Relaxed structures: InGa4Al3P8

In InGa4Al3P8, one Ga atom in 8 (site 3 of 3) was replaced by Ge or Sn. All runs used one cell of 32 atoms, in which the atoms and the lattice relaxed.

InGa4Al3P8 (Pm), relaxed in r2SCAN:
{"group": "Pm", "cell": {"a": 6.755, "b": 7.803, "c": 6.76, "beta": 109.39}, "sites": [["Al", "1a", 0.5003, 0, 0.5007], ["Al", "2c", 0.9998, 0.2462, 0.5001], ["Ga", "1a", 0.9995, 0, 0.9999], ["Ga", "1b", 0.0005, 0.5, 0.9988], ["Ga", "2c", 0.5, 0.2462, 0.9999], ["In", "1b", 0.5001, 0.5, 0.5004], ["P", "1a", 0.3744, 0, 0.1287], ["P", "1a", 0.8716, 0, 0.6254], ["P", "1b", 0.371, 0.5, 0.1063], ["P", "1b", 0.8946, 0.5, 0.629], ["P", "2c", 0.3693, 0.2363, 0.6306], ["P", "2c", 0.8751, 0.2501, 0.1249]]}

InGa4Al3P8 (Pm), relaxed in PBEsol:
{"group": "Pm", "cell": {"a": 6.737, "b": 7.783, "c": 6.745, "beta": 109.36}, "sites": [["Al", "1a", 0.5005, 0, 0.5004], ["Al", "2c", 0.9996, 0.2462, 0.4997], ["Ga", "1a", 0.9996, 0, 0.0001], ["Ga", "1b", 0.0004, 0.5, 0.999], ["Ga", "2c", 0.5001, 0.2463, 0.0001], ["In", "1b", 0.5, 0.5, 0.5003], ["P", "1a", 0.3742, 0, 0.1282], ["P", "1a", 0.872, 0, 0.626], ["P", "1b", 0.371, 0.5, 0.1066], ["P", "1b", 0.8943, 0.5, 0.6292], ["P", "2c", 0.3695, 0.2367, 0.6309], ["P", "2c", 0.8749, 0.2502, 0.1245]]}

InGa4Al3P8 (Pm), relaxed in r2SCAN+rVV10:
{"group": "Pm", "cell": {"a": 6.738, "b": 7.784, "c": 6.744, "beta": 109.38}, "sites": [["Al", "1a", 0.5003, 0, 0.5006], ["Al", "2c", 0.9997, 0.2462, 0.4999], ["Ga", "1a", 0.9995, 0, 0.9999], ["Ga", "1b", 0.0004, 0.5, 0.9988], ["Ga", "2c", 0.5001, 0.2462, 0.9999], ["In", "1b", 0.5, 0.5, 0.5005], ["P", "1a", 0.3743, 0, 0.1286], ["P", "1a", 0.8717, 0, 0.6255], ["P", "1b", 0.371, 0.5, 0.1063], ["P", "1b", 0.8946, 0.5, 0.6291], ["P", "2c", 0.3693, 0.2363, 0.6307], ["P", "2c", 0.875, 0.2502, 0.1247]]}

Ge substituting for Ga (site 3 of 3) in InGa4Al3P8 (Pm), 1 in 8, relaxed in r2SCAN:
32
Lattice="4.5292 0.0008 6.4179 -2.2204 7.822 6.3877 -2.2206 -7.8205 6.3858" pbc="T T T"
P 0.036 -0.014 2.381
P -1.095 -1.954 5.597
P 2.292 -0.002 5.575
P -1.097 5.866 5.599
P -1.07 1.958 5.669
Al 1.161 -1.927 6.398
Ga -2.215 -0.009 6.401
Al 1.179 1.927 6.387
Ga -2.222 3.922 6.411
P -2.337 -3.907 8.75
P 1.181 1.85 8.72
P 1.21 -1.851 8.758
P -2.189 -0.005 8.786
P -2.33 3.915 8.77
Al 0.048 -7.813 9.594
In 0.043 -3.918 9.595
Ga 3.406 -1.929 9.622
Al 0.041 -0.007 9.59
Ga -3.329 1.925 9.58
Ge 3.383 1.919 9.639
In 0.043 3.921 9.596
P 0.078 0.007 11.962
P -3.313 1.958 11.975
P 0.044 -3.902 12.112
P 0.052 3.91 12.116
Ga 2.303 -3.915 12.796
Al -1.061 -1.916 12.784
Al -1.058 1.927 12.784
P -1.012 -1.842 15.143
P -1.003 1.85 15.144
Ga 1.183 -1.92 16.009
Ga 0.089 0.01 19.177

Ge substituting for Ga (site 3 of 3) in InGa4Al3P8 (Pm), 1 in 8, relaxed in PBEsol:
32
Lattice="4.5218 0.0006 6.4067 -2.2108 7.7965 6.3721 -2.2115 -7.7959 6.371" pbc="T T T"
P 0.032 -0.007 2.377
P -1.091 -1.952 5.586
P 2.293 -0.005 5.565
P -1.066 1.95 5.647
P -1.093 5.85 5.589
Al 1.16 -1.922 6.384
Ga -2.206 -0.012 6.385
Al 1.182 1.921 6.365
Ga -2.212 3.911 6.393
P -2.326 -3.9 8.731
P 1.213 -1.85 8.741
P 1.188 1.846 8.7
P -2.315 3.902 8.746
P -2.18 -0.007 8.762
Al 0.048 -7.784 9.576
In 0.046 -3.909 9.577
Ga 3.403 -1.925 9.609
Al 0.044 -0.009 9.57
Ga -3.313 1.919 9.56
Ge 3.379 1.913 9.625
In 0.048 3.909 9.575
P 0.09 0.006 11.937
P -3.297 1.951 11.946
P 0.054 -3.888 12.084
P 0.062 3.896 12.085
Ga 2.311 -7.784 12.765
Ga 2.306 -3.907 12.77
Al -1.053 -1.908 12.754
Al -1.049 1.92 12.754
P -1.001 -1.837 15.111
P -0.986 1.847 15.11
Ga 1.188 -1.914 15.982

Ge substituting for Ga (site 3 of 3) in InGa4Al3P8 (Pm), 1 in 8, relaxed in r2SCAN+rVV10:
32
Lattice="4.52 0.0004 6.4025 -2.2123 7.7964 6.3693 -2.2119 -7.7952 6.368" pbc="T T T"
P 0.034 -0.01 2.376
P -1.09 -1.949 5.583
P 2.29 -0.003 5.56
P -1.064 1.951 5.65
P -1.092 5.849 5.585
Al 1.161 -1.922 6.382
Ga -2.208 -0.01 6.382
Al 1.181 1.921 6.365
Ga -2.215 3.909 6.391
P -2.329 -3.898 8.727
P 1.212 -1.846 8.736
P 1.185 1.844 8.695
P -2.32 3.902 8.743
P -2.18 -0.006 8.76
Al 0.049 -7.785 9.569
In 0.046 -3.907 9.57
Ga 3.4 -1.924 9.6
Al 0.044 -0.008 9.564
Ga -3.316 1.918 9.554
Ge 3.375 1.912 9.617
In 0.047 3.909 9.569
P 0.085 0.007 11.929
P -3.299 1.951 11.942
P 0.051 -3.888 12.08
P 0.058 3.897 12.082
Al -1.053 -1.909 12.749
Al -1.05 1.92 12.749
Ga 2.302 -3.904 12.763
P -1.003 -1.835 15.102
P -0.991 1.844 15.102
Ga 1.185 -1.914 15.97
Ga 0.095 0.01 19.127

Sn substituting for Ga (site 3 of 3) in InGa4Al3P8 (Pm), 1 in 8, relaxed in r2SCAN:
32
Lattice="4.5647 0.0008 6.4548 -2.2264 7.8361 6.4162 -2.2227 -7.8313 6.4117" pbc="T T T"
P 0.114 -0.096 2.346
P -1.081 -1.937 5.615
P 2.326 -0.005 5.595
P -1.069 1.966 5.83
Ga -2.209 -3.907 6.375
Al 1.179 -1.924 6.427
Al 1.21 1.933 6.393
Ga -2.236 -0.025 6.464
Ga -2.245 3.952 6.47
P -2.265 -3.839 8.745
P 1.05 1.862 8.71
P 1.241 -1.828 8.794
P -2.212 -0.014 8.847
P -2.363 3.929 8.826
In 0.099 -3.909 9.636
Al 0.016 -0.022 9.642
Ga 3.431 -1.929 9.678
Sn 3.379 1.91 9.716
In 0.01 3.958 9.651
P -3.306 -1.971 12.029
P 0.099 0.009 12.019
P -3.306 1.964 12.026
P 0.079 -3.901 12.16
P 0.068 3.92 12.175
Al -1.045 -1.918 12.838
Ga -4.428 -0.003 12.783
Al -1.046 1.931 12.841
P -0.979 -1.86 15.206
P -0.981 1.855 15.208
Al -2.13 -0.003 16.047
Ga 1.209 -1.927 16.092
Ga 1.219 1.927 16.083

Sn substituting for Ga (site 3 of 3) in InGa4Al3P8 (Pm), 1 in 8, relaxed in PBEsol:
32
Lattice="4.5581 0.0006 6.4413 -2.2154 7.8139 6.397 -2.2115 -7.8094 6.3929" pbc="T T T"
P 0.113 -0.098 2.338
P -1.075 -1.933 5.599
P 2.331 -0.009 5.584
P -1.064 1.959 5.813
Ga -2.196 -3.897 6.357
Al 1.179 -1.92 6.41
Ga -2.225 -0.028 6.446
Al 1.218 1.928 6.368
Ga -2.233 3.942 6.449
P -2.251 -3.829 8.721
P 1.051 1.859 8.686
P 1.247 -1.827 8.772
P -2.202 -0.015 8.821
P -2.348 3.918 8.801
In 0.104 -3.898 9.61
Al 0.021 -0.025 9.619
In 0.016 3.949 9.626
Ga 3.428 -1.924 9.658
Sn 3.374 1.902 9.694
P -3.289 -1.965 11.995
P 0.115 0.01 11.989
P -3.288 1.958 11.989
P 0.093 -3.886 12.126
P 0.081 3.908 12.14
Ga -4.405 -0.001 12.747
Al -1.035 -1.91 12.802
Al -1.035 1.925 12.805
P -0.964 -1.856 15.165
P -0.963 1.854 15.167
Al -2.114 -0.001 16.005
Ga 1.23 1.922 16.042
Ga 1.216 -1.924 16.053

Sn substituting for Ga (site 3 of 3) in InGa4Al3P8 (Pm), 1 in 8, relaxed in r2SCAN+rVV10:
32
Lattice="4.5542 0.001 6.4409 -2.2173 7.8125 6.3999 -2.2137 -7.8074 6.395" pbc="T T T"
P 0.112 -0.094 2.34
P -1.076 -1.931 5.601
P 2.325 -0.006 5.581
P -1.064 1.959 5.815
Ga -2.2 -3.895 6.359
Al 1.178 -1.919 6.412
Ga -2.228 -0.026 6.449
Al 1.213 1.928 6.375
Ga -2.235 3.94 6.454
P -2.257 -3.83 8.724
P 1.05 1.857 8.687
P 1.242 -1.823 8.773
P -2.203 -0.014 8.825
P -2.353 3.918 8.804
In 0.102 -3.897 9.612
Al 0.019 -0.023 9.62
In 0.013 3.947 9.629
Ga 3.423 -1.922 9.657
Sn 3.369 1.904 9.696
P -3.292 -1.965 11.999
P 0.107 0.01 11.989
P -3.292 1.958 11.994
P 0.086 -3.888 12.13
P 0.075 3.908 12.146
Al -1.037 -1.911 12.806
Ga -4.411 -0.002 12.752
Al -1.038 1.925 12.809
P -0.97 -1.854 15.168
P -0.971 1.85 15.17
Al -2.118 -0.002 16.007
Ga 1.221 1.922 16.045
Ga 1.21 -1.922 16.055
